Relaxed structures: Cd5ZnS5Se

In Cd5ZnS5Se, every Cd atom was replaced by Mg, Hg or Pb. Each began in the structure of Cd5ZnS5Se, and the atoms and the lattice relaxed within its symmetry.

Cd5ZnS5Se (P2), relaxed in LDA (CP2K):
{"group": "P2", "cell": {"a": 5.753, "b": 5.755, "c": 9.099, "beta": 108.41}, "sites": [["Cd", "1c", 0.5, 0.0031, 0], ["Cd", "2e", 0.1541, 0.9929, 0.3198], ["Cd", "2e", 0.3324, 0.5071, 0.6755], ["S", "1b", 0, 0.7542, 0.5], ["S", "2e", 0.1594, 0.266, 0.8469], ["S", "2e", 0.3118, 0.734, 0.1508], ["Se", "1d", 0.5, 0.2455, 0.5], ["Zn", "1a", 0, 0.4973, 0]]}

Mg5ZnS5Se (P2), relaxed in LDA (CP2K):
{"group": "P2", "cell": {"a": 5.637, "b": 5.634, "c": 8.879, "beta": 108.34}, "sites": [["Mg", "1c", 0.5, 0.0064, 0], ["Mg", "2e", 0.1541, 0.992, 0.3217], ["Mg", "2e", 0.3328, 0.5074, 0.6749], ["S", "1b", 0, 0.7516, 0.5], ["S", "2e", 0.1622, 0.2604, 0.8425], ["S", "2e", 0.3191, 0.7402, 0.1543], ["Se", "1d", 0.5, 0.2444, 0.5], ["Zn", "1a", 0, 0.4976, 0]]}

Hg5ZnS5Se (P2), relaxed in LDA (CP2K):
{"group": "P2", "cell": {"a": 5.763, "b": 5.784, "c": 9.155, "beta": 108.34}, "sites": [["Hg", "1c", 0.5, 0.0044, 0], ["Hg", "2e", 0.1529, 0.9915, 0.3165], ["Hg", "2e", 0.3313, 0.5078, 0.6744], ["S", "1b", 0, 0.7565, 0.5], ["S", "2e", 0.1591, 0.2679, 0.8478], ["S", "2e", 0.3113, 0.7319, 0.1493], ["Se", "1d", 0.5, 0.2437, 0.5], ["Zn", "1a", 0, 0.4972, 0]]}

Pb5ZnS5Se (P2), unstable to distortion according to a learned potential, relaxed in LDA (CP2K):
{"group": "P2", "cell": {"a": 4.165, "b": 6.92, "c": 10.303, "beta": 97.86}, "sites": [["Pb", "1c", 0.5, 0.0974, 0], ["Pb", "2e", 0.0303, 0.9493, 0.679], ["Pb", "2e", 0.4919, 0.4688, 0.3229], ["S", "1b", 0, 0.6469, 0.5], ["S", "2e", 0.0697, 0.3339, 0.8406], ["S", "2e", 0.3372, 0.7781, 0.1457], ["Se", "1d", 0.5, 0.1177, 0.5], ["Zn", "1a", 0, 0.5776, 0]]}

Hg5ZnS5Se (P2), held on the lattice of Cd5ZnS5Se, relaxed in PBEsol (VASP):
{"group": "P2", "cell": {"a": 5.792, "b": 5.794, "c": 9.157, "beta": 108.41}, "sites": [["Hg", "1c", 0.5, 0.0051, 0], ["Hg", "2e", 0.1521, 0.991, 0.3152], ["Hg", "2e", 0.3311, 0.5084, 0.6735], ["S", "1b", 0, 0.7574, 0.5], ["S", "2e", 0.1595, 0.2683, 0.8476], ["S", "2e", 0.3117, 0.7314, 0.149], ["Se", "1d", 0.5, 0.2424, 0.5], ["Zn", "1a", 0, 0.4967, 0]]}

Hg5ZnS5Se (P2), held on the lattice of Cd5ZnS5Se, relaxed in LDA (CP2K):
{"group": "P2", "cell": {"a": 5.752, "b": 5.755, "c": 9.098, "beta": 108.41}, "sites": [["Hg", "1c", 0.5, 0.0048, 0], ["Hg", "2e", 0.1522, 0.9913, 0.3156], ["Hg", "2e", 0.3312, 0.5081, 0.6737], ["S", "1b", 0, 0.7572, 0.5], ["S", "2e", 0.1593, 0.2684, 0.8477], ["S", "2e", 0.3115, 0.7314, 0.1491], ["Se", "1d", 0.5, 0.2426, 0.5], ["Zn", "1a", 0, 0.4971, 0]]}
